Relaxed structures: Mg3CdSn2O8

In Mg3CdSn2O8, one Sn atom in 4 was replaced by Al or Sb. All runs used one cell of 28 atoms, in which the atoms and the lattice relaxed.

Al substituting for Sn in Mg3CdSn2O8 (C2/m), 1 in 4, spin-polarized, relaxed in r2SCAN:
28
Lattice="0.0053 -6.1556 0.0208 -1.8623 3.0961 -5.1138 8.7142 3.0872 -4.9753" pbc="T T T"
O 6.086 1.635 -8.679
O 6.203 4.594 -8.635
Mg 5.198 3.138 -7.536
O 4.203 -1.564 -6.477
O 6.987 -0.073 -6.483
O 4.219 1.607 -6.495
O 1.645 3.106 -6.469
O 1.655 0.02 -6.411
O 6.981 3.143 -6.405
Mg 5.137 0.006 -5.747
Mg -0.237 3.113 -5.739
Cd 3.426 3.092 -5.045
Mg 7.094 -3.086 -4.329
Mg 1.72 0.021 -4.321
O -0.124 -3.115 -3.664
O 5.202 0.008 -3.657
O 5.212 -3.078 -3.599
O 2.638 -1.58 -3.573
O -0.129 0.1 -3.585
O 2.654 1.592 -3.591
Al -0.931 1.548 -2.557
Mg 1.659 -3.11 -2.533
Sn -0.929 -1.53 -2.547
Sn 4.36 -1.534 -2.477
Sn 4.357 1.544 -2.488
O 0.654 -4.566 -1.433
O 0.772 -1.608 -1.389
Cd 0.003 -3.078 0.01

Al substituting for Sn in Mg3CdSn2O8 (C2/m), 1 in 4, spin-polarized, relaxed in PBEsol:
28
Lattice="0.0069 -6.1675 0.0187 -1.8667 3.1009 -5.1093 8.73 3.0893 -4.9708" pbc="T T T"
O 6.091 1.635 -8.67
O 6.215 4.598 -8.626
Mg 5.211 3.144 -7.531
O 4.212 -1.574 -6.464
O 7 -0.078 -6.469
O 4.228 1.613 -6.482
O 1.644 3.108 -6.459
O 1.653 0.016 -6.407
O 6.995 3.147 -6.396
Mg 5.147 0.005 -5.738
Mg -0.25 3.123 -5.735
Cd 3.432 3.095 -5.04
Mg 7.12 -3.101 -4.327
Mg 1.723 0.017 -4.324
O -0.124 -3.124 -3.666
O 5.217 0.007 -3.655
O 5.227 -3.086 -3.602
O 2.643 -1.59 -3.579
O -0.129 0.101 -3.592
O 2.658 1.596 -3.598
Al -0.933 1.55 -2.555
Mg 1.659 -3.121 -2.53
Sn -0.93 -1.533 -2.545
Sn 4.368 -1.539 -2.476
Sn 4.365 1.545 -2.485
O 0.655 -4.575 -1.435
O 0.779 -1.613 -1.392
Cd 0.003 -3.084 0.009

Sb substituting for Sn in Mg3CdSn2O8 (C2/m), 1 in 4, relaxed in r2SCAN:
28
Lattice="-0.0001 -6.318 0.0015 -1.8415 3.1602 -5.1619 8.8216 3.1604 -5.0915" pbc="T T T"
O 6.196 1.644 -8.792
O 6.184 4.687 -8.791
Mg 5.214 3.15 -7.691
O 4.278 -1.635 -6.592
O 7.048 0.003 -6.553
O 4.277 1.638 -6.592
O 1.729 3.16 -6.592
O 1.738 0.002 -6.527
O 7.068 3.164 -6.492
Mg -0.15 3.147 -5.895
Mg 5.142 0.004 -5.834
Cd 3.49 3.16 -5.127
Mg 7.13 -3.145 -4.357
Mg 1.838 -0.002 -4.417
O -0.087 -3.162 -3.76
O 5.251 -3.158 -3.66
O 2.703 -1.635 -3.66
O -0.068 -0.001 -3.698
O 5.242 0 -3.725
O 2.702 1.638 -3.66
Mg 1.766 -3.148 -2.561
Sn -0.921 -1.579 -2.58
Sb -0.921 1.58 -2.581
Sn 4.411 -1.579 -2.545
Sn 4.411 1.58 -2.546
O 0.796 -4.684 -1.46
O 0.784 -1.642 -1.46
Cd 0 -3.159 0.001

Sb substituting for Sn in Mg3CdSn2O8 (C2/m), 1 in 4, relaxed in PBEsol:
28
Lattice="-0.0001 -6.3284 -0.0002 -1.8455 3.164 -5.1582 8.8388 3.1642 -5.0871" pbc="T T T"
O 6.207 1.649 -8.789
O 6.199 4.69 -8.787
Mg 5.223 3.154 -7.685
O 4.289 -1.644 -6.586
O 4.288 1.642 -6.583
O 1.729 3.163 -6.58
O 1.736 0 -6.519
O 7.06 -0.005 -6.544
O 7.081 3.173 -6.484
Mg -0.156 3.15 -5.89
Mg 5.145 0.001 -5.828
Cd 3.497 3.164 -5.123
Mg 7.149 -3.15 -4.356
Mg 1.848 -0.002 -4.418
O -0.088 -3.173 -3.761
O 5.264 -3.164 -3.665
O 2.705 -1.642 -3.662
O -0.067 0.004 -3.701
O 5.257 0 -3.726
O 2.704 1.644 -3.66
Mg 1.77 -3.154 -2.56
Sn -0.923 -1.582 -2.579
Sb -0.923 1.582 -2.579
Sn 4.419 -1.582 -2.544
Sn 4.419 1.582 -2.544
O 0.794 -4.69 -1.458
O 0.786 -1.65 -1.457
Cd 0 -3.164 0
